Relaxed structures: Pt2NiAl4

In Pt2NiAl4, every Pt atom was replaced by Rh or Ag. Each began in the structure of Pt2NiAl4, and the atoms and the lattice relaxed within its symmetry.

Pt2NiAl4 (R-3m), relaxed in PBEsol (our DFT code):
{"group": "R-3m", "cell": {"a": 4.188, "c": 20.339}, "sites": [["Al", "6c", 0, 0, 0.1275], ["Al", "6c", 0, 0, 0.3782], ["Ni", "3a", 0, 0, 0], ["Pt", "6c", 0, 0, 0.2517]]}

Pt2NiAl4 (R-3m), relaxed in vdW-DF3-opt2 (Quantum ESPRESSO):
{"group": "R-3m", "cell": {"a": 4.203, "c": 20.459}, "sites": [["Al", "6c", 0, 0, 0.1275], ["Al", "6c", 0, 0, 0.3778], ["Ni", "3a", 0, 0, 0], ["Pt", "6c", 0, 0, 0.2512]]}

Pt2NiAl4 (R-3m), relaxed in LDA (GPAW):
{"group": "R-3m", "cell": {"a": 4.158, "c": 20.209}, "sites": [["Al", "6c", 0, 0, 0.1274], ["Al", "6c", 0, 0, 0.378], ["Ni", "3a", 0, 0, 0], ["Pt", "6c", 0, 0, 0.2516]]}

Pt2NiAl4 (R-3m), relaxed in LAK (VASP):
{"group": "R-3m", "cell": {"a": 4.21, "c": 20.476}, "sites": [["Al", "6c", 0, 0, 0.1275], ["Al", "6c", 0, 0, 0.3778], ["Ni", "3a", 0, 0, 0], ["Pt", "6c", 0, 0, 0.251]]}

Pt2NiAl4 (R-3m), relaxed in HSE06 (our DFT code):
{"group": "R-3m", "cell": {"a": 4.195, "c": 20.326}, "sites": [["Al", "6c", 0, 0, 0.1275], ["Al", "6c", 0, 0, 0.3787], ["Ni", "3a", 0, 0, 0], ["Pt", "6c", 0, 0, 0.2519]]}

Rh2NiAl4 (R-3m), relaxed in PBEsol (our DFT code):
{"group": "R-3m", "cell": {"a": 4.137, "c": 19.959}, "sites": [["Al", "6c", 0, 0, 0.1293], ["Al", "6c", 0, 0, 0.3823], ["Ni", "3a", 0, 0, 0], ["Rh", "6c", 0, 0, 0.2556]]}

Rh2NiAl4 (R-3m), relaxed in HSE06 (our DFT code):
{"group": "R-3m", "cell": {"a": 4.129, "c": 20.002}, "sites": [["Al", "6c", 0, 0, 0.1298], ["Al", "6c", 0, 0, 0.3828], ["Ni", "3a", 0, 0, 0], ["Rh", "6c", 0, 0, 0.2562]]}

Ag2NiAl4 (R-3m), relaxed in PBEsol (our DFT code):
{"group": "R-3m", "cell": {"a": 4.268, "c": 20.887}, "sites": [["Ag", "6c", 0, 0, 0.2482], ["Al", "6c", 0, 0, 0.1252], ["Al", "6c", 0, 0, 0.3737], ["Ni", "3a", 0, 0, 0]]}

Ag2NiAl4 (R-3m), relaxed in vdW-DF3-opt2 (Quantum ESPRESSO):
{"group": "R-3m", "cell": {"a": 4.289, "c": 21.051}, "sites": [["Ag", "6c", 0, 0, 0.2476], ["Al", "6c", 0, 0, 0.1251], ["Al", "6c", 0, 0, 0.3733], ["Ni", "3a", 0, 0, 0]]}

Ag2NiAl4 (R-3m), relaxed in LDA (GPAW):
{"group": "R-3m", "cell": {"a": 4.226, "c": 20.711}, "sites": [["Ag", "6c", 0, 0, 0.2482], ["Al", "6c", 0, 0, 0.1251], ["Al", "6c", 0, 0, 0.3736], ["Ni", "3a", 0, 0, 0]]}

Ag2NiAl4 (R-3m), relaxed in LAK (VASP):
{"group": "R-3m", "cell": {"a": 4.33, "c": 21.259}, "sites": [["Ag", "6c", 0, 0, 0.247], ["Al", "6c", 0, 0, 0.1248], ["Al", "6c", 0, 0, 0.3725], ["Ni", "3a", 0, 0, 0]]}

Ag2NiAl4 (R-3m), relaxed in HSE06 (our DFT code):
{"group": "R-3m", "cell": {"a": 4.291, "c": 20.973}, "sites": [["Ag", "6c", 0, 0, 0.2479], ["Al", "6c", 0, 0, 0.1248], ["Al", "6c", 0, 0, 0.3734], ["Ni", "3a", 0, 0, 0]]}
